Relaxed structures: Ca2Ta2O7

In Ca2Ta2O7, every Ca atom was replaced by Mg or Pb. Each began in the structure of Ca2Ta2O7, and the atoms and the lattice relaxed within its symmetry.

Ca2Ta2O7 (Fd-3m), relaxed in r2SCAN (VASP):
{"group": "Fd-3m", "origin": 2, "cell": {"a": 10.452}, "sites": [["Ca", "16c", 0, 0, 0], ["O", "8a", 0.125, 0.125, 0.125], ["O", "48f", 0.0674, 0.375, 0.875], ["Ta", "16d", 0, 0, 0.5]]}

Ca2Ta2O7 (Fd-3m), relaxed in vdW-DF2 (VASP):
{"group": "Fd-3m", "origin": 2, "cell": {"a": 10.654}, "sites": [["Ca", "16c", 0, 0, 0], ["O", "8a", 0.125, 0.125, 0.125], ["O", "48f", 0.0672, 0.375, 0.875], ["Ta", "16d", 0, 0, 0.5]]}

Ca2Ta2O7 (Fd-3m), relaxed in SCAN (VASP):
{"group": "Fd-3m", "origin": 2, "cell": {"a": 10.419}, "sites": [["Ca", "16c", 0, 0, 0], ["O", "8a", 0.125, 0.125, 0.125], ["O", "48f", 0.0674, 0.375, 0.875], ["Ta", "16d", 0, 0, 0.5]]}

Mg2Ta2O7 (Fd-3m), unstable to distortion according to a learned potential, relaxed in PBEsol (VASP):
{"group": "Fd-3m", "origin": 2, "cell": {"a": 10.183}, "sites": [["Mg", "16c", 0, 0, 0], ["O", "8a", 0.125, 0.125, 0.125], ["O", "48f", 0.075, 0.375, 0.875], ["Ta", "16d", 0, 0, 0.5]]}

Mg2Ta2O7 (Fd-3m), unstable to distortion according to a learned potential, relaxed in vdW-DF2 (VASP):
{"group": "Fd-3m", "origin": 2, "cell": {"a": 10.402}, "sites": [["Mg", "16c", 0, 0, 0], ["O", "8a", 0.125, 0.125, 0.125], ["O", "48f", 0.0741, 0.375, 0.875], ["Ta", "16d", 0, 0, 0.5]]}

Mg2Ta2O7 (Fd-3m), unstable to distortion according to a learned potential, relaxed in SCAN (VASP):
{"group": "Fd-3m", "origin": 2, "cell": {"a": 10.162}, "sites": [["Mg", "16c", 0, 0, 0], ["O", "8a", 0.125, 0.125, 0.125], ["O", "48f", 0.0747, 0.375, 0.875], ["Ta", "16d", 0, 0, 0.5]]}

Mg2Ta2O7 (Fd-3m), unstable to distortion according to a learned potential, relaxed in HSE06 (VASP):
{"group": "Fd-3m", "origin": 2, "cell": {"a": 10.181}, "sites": [["Mg", "16c", 0, 0, 0], ["O", "8a", 0.125, 0.125, 0.125], ["O", "48f", 0.0739, 0.375, 0.875], ["Ta", "16d", 0, 0, 0.5]]}

Pb2Ta2O7 (Fd-3m), relaxed in r2SCAN (VASP):
{"group": "Fd-3m", "origin": 2, "cell": {"a": 10.734}, "sites": [["O", "8a", 0.125, 0.125, 0.125], ["O", "48f", 0.06, 0.375, 0.875], ["Pb", "16c", 0, 0, 0], ["Ta", "16d", 0, 0, 0.5]]}

Pb2Ta2O7 (Fd-3m), held on the lattice of Ca2Ta2O7, relaxed in r2SCAN (VASP):
{"group": "Fd-3m", "origin": 2, "cell": {"a": 10.452}, "sites": [["O", "8a", 0.125, 0.125, 0.125], ["O", "48f", 0.0642, 0.375, 0.875], ["Pb", "16c", 0, 0, 0], ["Ta", "16d", 0, 0, 0.5]]}

Pb2Ta2O7 (Fd-3m), held on the lattice of Ca2Ta2O7, relaxed in PBEsol (VASP):
{"group": "Fd-3m", "origin": 2, "cell": {"a": 10.424}, "sites": [["O", "8a", 0.125, 0.125, 0.125], ["O", "48f", 0.065, 0.375, 0.875], ["Pb", "16c", 0, 0, 0], ["Ta", "16d", 0, 0, 0.5]]}

Pb2Ta2O7 (Fd-3m), held on the lattice of Ca2Ta2O7, relaxed in HSE06 (VASP):
{"group": "Fd-3m", "origin": 2, "cell": {"a": 10.44}, "sites": [["O", "8a", 0.125, 0.125, 0.125], ["O", "48f", 0.0636, 0.375, 0.875], ["Pb", "16c", 0, 0, 0], ["Ta", "16d", 0, 0, 0.5]]}
